Crystal record: V4CrFe3 (P4/mmm)

The starting structure is a calculated one from the Alexandria database (agm006004974).

VASP relaxed the cell in PBEsol, with PBE PAW potentials (V_sv, Cr_pv, Fe), a 500 eV cutoff, Gaussian smearing of 0.1 eV. That geometry also served for rMS-RPBEl (VASP) and all-electron LDA (VWN) (FLEUR). A copy was also relaxed with the machine-learned potential PET-OMat-S.

Computing times, on virtual CPUs of a shared AMD EPYC server
Method | k-points | One run
PBEsol (VASP) | 13×13×3 | not given
LDA (VWN) (FLEUR) | 13×13×3 | 10 min on 6 CPUs
r2SCAN (GPAW) | 13×13×3 | not given
rMS-RPBEl (VASP) | 13×13×3 | not given
PET-OMat-S | n/a | under 1 s on 1 CPU
One run is the wall time to compute the 8-atom cell from scratch, at fixed geometry with those k-points, plus any analysis of its bands, orbitals and charges, which differs between methods.

rMS-RPBEl is a regularised meta-GGA “made simple”, meant for molecules on metals. The density of states is a broadened average over interpolated bands, and can be 20% or more from the value at the Fermi level itself. The spins were started parallel, and another order may lie lower.

The crystal is tetragonal (P4/mmm). Its primitive cell in extended XYZ format, in Å:
8
Lattice="2.8511 0 0 0 2.8511 0 0 0 11.3092" pbc="T T T"
V 0 0 1.4
V 0 0 9.909
V 0 0 4.245
V 0 0 7.064
Cr 1.426 1.426 0
Fe 1.426 1.426 5.655
Fe 1.426 1.426 2.863
Fe 1.426 1.426 8.446

Property | Method and value
Formation energy (eV/atom) | PBEsol gives −0.175, PET-OMat-S gives −0.141
Spin moment per atom (μB) | PBEsol gives 0.17, rMS-RPBEl gives 0.20, LDA (VWN) gives 0.13
Volume per atom (Å³) | PBEsol gives 11.49, PET-OMat-S gives 11.98
Bulk modulus (GPa) | PET-OMat-S gives 203
Density of states at E_F (states/eV per atom) | PBEsol gives 1.08, rMS-RPBEl gives 0.88, LDA (VWN) gives 1.22

It has no band gap in PBEsol, and the states at the Fermi level are mainly V d and Fe d.

At 0 K, PET-OMat-S finds no imaginary vibration in a supercell of 32 atoms.